Computed properties of SrCaNBr (P63mc)

This crystal was built from SrCaNI (P63mc) by replacing I by Br.

The geometry is from r2SCAN (our DFT code, 500 eV cutoff) under symmetry constraints. Single-point runs followed with G0W0@HSE06 (VASP). Values from PBEsol (our DFT code) follow a separate relaxation.

Computing times, on virtual CPUs of a shared AMD EPYC server
Method | k-points | One run
r2SCAN (our DFT code) | 8×8×2 | 36 s on 1 CPU
PBEsol (our DFT code) | 8×8×2 | 24 s on 1 CPU
r2SCAN+D4 (our DFT code) | 8×8×2 | 22 s on 1 CPU
v2-sregTM (VASP) | 8×8×2 | not given
DD-PBE0 (VASP) | 4×4×1 | not given
HSE06 (VASP) | 4×4×1 | not given
G0W0@HSE06 (VASP) | 4×4×1 | not given
evGW0@r2SCAN (VASP) | 4×4×1 | not given
G0W0+BSE (VASP) | 9×9×2 | not given
One run is the wall time to compute the 8-atom cell from scratch, at fixed geometry with those k-points, plus any analysis of its bands, orbitals and charges, which differs between methods. One run of DD-PBE0 (VASP) leaves out the run for its permittivity. The time of a method with +BSE in its name includes its semilocal bands and screening, but not the run whose gap it borrows.

The G0W0@HSE06 gap is rough, as its basis and k-mesh aren't fully converged. The formation energy's elemental references include the Br2 molecule.

Band gap (eV): r2SCAN gives 2.62, G0W0@HSE06 gives 3.86, PBEsol gives 2.18
Formation energy (eV/atom): r2SCAN gives −1.611, PBEsol gives −1.472
Volume per atom (Å³): r2SCAN gives 22.39, PBEsol gives 21.73
Mean static permittivity: r2SCAN gives 13.1, PBEsol gives 14.5
Bulk modulus (GPa): PBEsol gives 55

In r2SCAN the gap is direct; the valence edge is mainly N p; the conduction edge is mainly Sr d and Ca d. The self-consistent evGW0@r2SCAN in the program VASP gives a band gap of 3.56 eV. Excitons were added by the Bethe-Salpeter equation (G0W0+BSE, in VASP), on r2SCAN bands moved rigidly to the gap of G0W0@HSE06. In tests, such excitons' binding energies lay 10 to 90% above those of published calculations. The ions are held still. In a polar crystal their screening weakens the real binding, at times severalfold if it is well under 1 eV. The equation's k-mesh and limited bands can put its refractive index 5% off, or 10% near the absorption edge. Too narrow a borrowed gap puts the excitons too low by as much, and an index too high. In G0W0+BSE, the lowest direct exciton's binding energy is 0.64 eV, the lowest bright exciton's energy is 3.26 eV and the mean refractive index at 589 nm is 2.24. The binding energy counts from the smallest direct gap, and that exciton is dark or weak.

At 0 K, r2SCAN finds no imaginary vibration at the zone centre.

data_SrCaNBr
_symmetry_space_group_name_H-M 'P63mc'
_symmetry_Int_Tables_number 186
_cell_length_a 3.809
_cell_length_b 3.809
_cell_length_c 14.253
_cell_angle_alpha 90
_cell_angle_beta 90
_cell_angle_gamma 120
loop_
_atom_site_label
_atom_site_fract_x
_atom_site_fract_y
_atom_site_fract_z
N1 0 0 0.4105
Ca1 0.3333 0.6667 0.327
Sr1 0.3333 0.6667 0.006
Br1 0.6667 0.3333 0.173